Crystal record: Ti2HfMoC4 (C2/m)

The starting structure is that of TiTaC2 (R-3m), with Ta replaced by equal parts of Hf and Mo in one ordered arrangement.

Structure relaxed by r2SCAN in the program VASP. Relaxed separately: PBEsol (VASP) and the machine-learned potential PET-OMAD-S.

Computing times, on virtual CPUs of a shared server
Method | k-points | One run
r2SCAN (VASP) | 12×12×7 | not given
r2SCAN (GPAW) | 12×12×7 | 7.8 min on 8 CPUs
PBEsol (VASP) | 12×12×7 | not given
rSCAN (VASP) | 12×12×7 | not given
PET-OMAD-S | n/a | under 1 s on 1 CPU
One run is the wall time to compute the 8-atom cell from scratch, at fixed geometry with those k-points, plus any analysis of its bands, orbitals and charges, which differs between methods.

The density of states is a broadened average over interpolated bands, and can be 20% or more from the value at the Fermi level itself. The formation energy's elemental references include diamond-cubic C. The k-mesh alone can make changes of about 3% in the density of states, so its trend here is hardly resolved.

The crystal is monoclinic (C2/m). Its primitive cell in POSCAR format:
Ti2HfMoC4
1.0
-1.5611 5.1676 -0.0006
1.5611 5.1676 -0.0006
0 -0.9539 -5.3193
C Ti Mo Hf
4 2 1 1
Direct
0.8724 0.8724 0.6177
0.629 0.629 0.8694
0.371 0.371 0.1306
0.1276 0.1276 0.3823
0.2517 0.2517 0.7473
0.7482 0.7482 0.2527
0.5 0.5 0.5
0 0 0

At 0 K, PET-OMAD-S finds no imaginary vibration in a supercell of 64 atoms.

Method | Formation energy (eV/atom) | Volume per atom (Å³) | Bulk modulus (GPa) | Density of states at E_F (states/eV per atom)
r2SCAN | −0.821 | 10.73 | n/a | 0.32
PBEsol | −0.731 | 10.49 | n/a | 0.33
PET-OMAD-S | −0.737 | 10.50 | 249 | n/a

It has no band gap in r2SCAN, and the states at the Fermi level are mainly Mo d and Ti d.